Relaxed structures from a DFT study of interstitial Cr in TiO2 (I41/amd)

They can include metastable forms and reference structures, such as a clean host or a free molecule. Learned potentials proposed many of the starting structures, and made any amorphous part.

A periodic cell (CrO48Ti24, charge +3, net moment 3 μB), relaxed in DD-RSH-CAM:
73
Lattice="0 0 9.58 -7.5551 7.5551 0 -9.4438 -1.8888 4.79" pbc="T T T"
Ti -3.732 2.87 1.188
Ti -7.398 6.736 1.186
O -9.44 6.531 1.491
O -5.628 2.815 1.613
O -7.565 2.748 3.116
O -11.323 6.681 3.115
O -7.549 6.666 3.111
O -3.777 2.839 3.157
Ti -5.687 -0.938 3.601
Ti -9.433 2.708 3.55
Ti -5.647 2.818 3.601
Ti -9.457 6.724 3.552
O -9.441 4.718 3.909
O -9.456 0.908 3.97
O -5.663 0.939 4.018
O -1.875 0.97 3.971
O -13.17 4.723 4.017
O -5.709 4.711 4.015
O -13.186 2.85 5.547
O -9.437 2.82 5.461
O -9.462 6.614 5.463
O -5.63 -0.955 5.556
O -9.435 -0.916 5.556
O -5.715 2.836 5.556
Ti -9.444 4.715 5.737
Ti -5.668 0.94 5.98
Ti -1.913 0.927 5.985
Ti -9.422 0.95 5.986
Ti -13.176 4.737 5.964
Ti -5.712 4.698 5.966
O -7.557 0.928 6.395
O -11.319 0.968 6.403
O -3.779 0.963 6.395
O -15.049 4.742 6.381
O -11.198 4.723 6.488
O -7.694 4.713 6.49
O -5.667 0.934 7.931
O -1.9 0.884 7.93
O -9.435 0.984 7.93
O -13.224 4.708 7.94
O -5.666 4.727 7.938
Ti -11.328 0.977 8.341
Ti -7.545 0.922 8.351
Ti -3.787 0.955 8.35
Ti -15.119 4.715 8.391
Ti -11.401 4.736 8.378
Ti -7.491 4.693 8.382
O -9.444 4.718 8.563
O -7.549 -0.96 8.8
O -11.41 2.83 8.83
O -7.461 2.817 8.828
O -3.78 2.839 8.799
O -11.423 6.617 8.829
O -7.477 6.605 8.834
O -11.344 0.908 10.346
O -7.567 0.902 10.343
O -3.774 0.981 10.345
O -15.157 4.696 10.337
O -11.342 4.721 10.439
O -7.549 4.714 10.441
Cr -9.445 4.72 10.473
Ti -7.602 -0.988 10.765
Ti -11.491 2.7 10.762
Ti -7.407 2.688 10.768
Ti -11.484 6.75 10.765
O -9.45 2.908 11.072
O -9.46 -0.968 11.193
O -5.709 -0.929 11.192
O -13.284 2.804 11.171
O -7.556 -0.966 12.737
O -11.34 2.764 12.688
Ti -9.449 -0.991 13.13
Ti -13.214 2.826 13.183

A periodic cell (CrO48Ti24, charge +2, net moment 4 μB), relaxed in DD-RSH-CAM:
73
Lattice="0 0 9.58 -7.5551 7.5551 0 -9.4438 -1.8888 4.79" pbc="T T T"
Ti -3.736 2.86 1.181
Ti -7.425 6.733 1.181
O -5.634 2.813 1.609
O -9.441 6.621 1.553
O -7.554 2.796 3.129
O -11.338 6.632 3.129
O -7.548 6.622 3.126
O -3.772 2.834 3.151
Ti -5.685 -0.942 3.598
Ti -9.438 2.794 3.582
Ti -5.653 2.82 3.597
Ti -9.454 6.64 3.583
O -9.455 0.947 4.001
O -5.664 0.939 4.01
O -1.873 0.932 4
O -13.199 4.723 4.015
O -9.441 4.716 3.982
O -5.682 4.711 4.014
O -5.668 -0.944 5.546
O -13.214 2.835 5.543
O -9.447 2.839 5.536
O -5.676 2.823 5.545
O -9.452 6.596 5.536
O -9.411 -0.913 5.553
Ti -5.666 0.939 5.978
Ti -1.907 0.901 5.982
Ti -9.425 0.977 5.982
Ti -13.193 4.735 5.956
Ti -9.442 4.716 5.977
Ti -5.694 4.698 5.955
O -11.325 0.947 6.402
O -3.78 0.928 6.403
O -7.554 0.96 6.404
O -11.325 4.728 6.415
O -7.565 4.716 6.414
O -15.074 4.751 6.392
O -5.667 0.935 7.935
O -1.893 0.916 7.935
O -9.441 0.957 7.935
O -13.223 4.706 7.948
O -5.667 4.723 7.947
O -9.445 4.713 7.982
Ti -3.783 0.943 8.349
Ti -11.331 0.942 8.351
Ti -7.553 0.94 8.35
Ti -15.121 4.722 8.39
Ti -11.383 4.723 8.351
Ti -7.508 4.714 8.352
O -7.567 -0.954 8.797
O -11.35 2.82 8.817
O -7.523 2.824 8.814
O -3.762 2.835 8.797
O -11.36 6.611 8.814
O -7.536 6.615 8.817
O -11.374 0.904 10.341
O -7.539 0.91 10.341
O -3.803 0.967 10.34
O -15.127 4.71 10.333
O -11.365 4.716 10.388
O -7.528 4.716 10.387
Cr -9.447 4.719 10.711
Ti -7.596 -0.983 10.762
Ti -11.465 2.701 10.76
Ti -7.42 2.701 10.766
Ti -11.468 6.731 10.767
O -9.448 2.817 11.133
O -9.453 -0.949 11.192
O -5.7 -0.928 11.188
O -13.26 2.8 11.179
O -7.564 -0.962 12.731
O -11.343 2.807 12.706
Ti -9.45 -0.952 13.141
Ti -13.213 2.825 13.179
